Relaxed structures: NbPt2Si3

In NbPt2Si3, every Si atom was replaced by Al, Ti or Ta. Each began in the structure of NbPt2Si3, and the atoms and the lattice relaxed within its symmetry.

NbPt2Al3 (Pmc21), held on the lattice of NbPt2Si3, relaxed in LDA (VASP):
{"group": "Pmc2_1", "cell": {"a": 3.548, "b": 9.247, "c": 5.457}, "sites": [["Al", "2a", 0, 0.1114, 0.673], ["Al", "2b", 0.5, 0.2198, 0.3435], ["Al", "2b", 0.5, 0.3542, 0.7865], ["Nb", "2a", 0, 0.4429, 0.4629], ["Pt", "2a", 0, 0.2683, 0.0458], ["Pt", "2b", 0.5, 0.0348, 0.987]]}
